Relaxed structures: In2GaP2Sb

In In2GaP2Sb, every P atom was replaced by N or As. Each began in the structure of In2GaP2Sb, and the atoms and the lattice relaxed within its symmetry.

In2GaN2Sb (P3m1), unstable to distortion according to a learned potential, relaxed in PBEsol (Quantum ESPRESSO):
{"group": "P3m1", "cell": {"a": 3.291, "c": 11.728}, "sites": [["Ga", "1b", "1/3", "2/3", 0.308], ["In", "1a", 0, 0, 0.0681], ["In", "1c", "2/3", "1/3", 0.547], ["N", "1b", "1/3", "2/3", 0.1439], ["N", "1c", "2/3", "1/3", 0.3588], ["Sb", "1a", 0, 0, 0.8242]]}

In2GaAs2Sb (P3m1), relaxed in PBEsol (Quantum ESPRESSO):
{"group": "P3m1", "cell": {"a": 4.306, "c": 10.611}, "sites": [["As", "1b", "1/3", "2/3", 0.1011], ["As", "1c", "2/3", "1/3", 0.3982], ["Ga", "1b", "1/3", "2/3", 0.3328], ["In", "1a", 0, 0, 0.0181], ["In", "1c", "2/3", "1/3", 0.6458], ["Sb", "1a", 0, 0, 0.7539]]}

In2GaAs2Sb (P3m1), held on the lattice of In2GaP2Sb, relaxed in PBEsol (Quantum ESPRESSO):
{"group": "P3m1", "cell": {"a": 4.192, "c": 10.394}, "sites": [["As", "1b", "1/3", "2/3", 0.1021], ["As", "1c", "2/3", "1/3", 0.3968], ["Ga", "1b", "1/3", "2/3", 0.3338], ["In", "1a", 0, 0, 0.018], ["In", "1c", "2/3", "1/3", 0.6439], ["Sb", "1a", 0, 0, 0.7554]]}
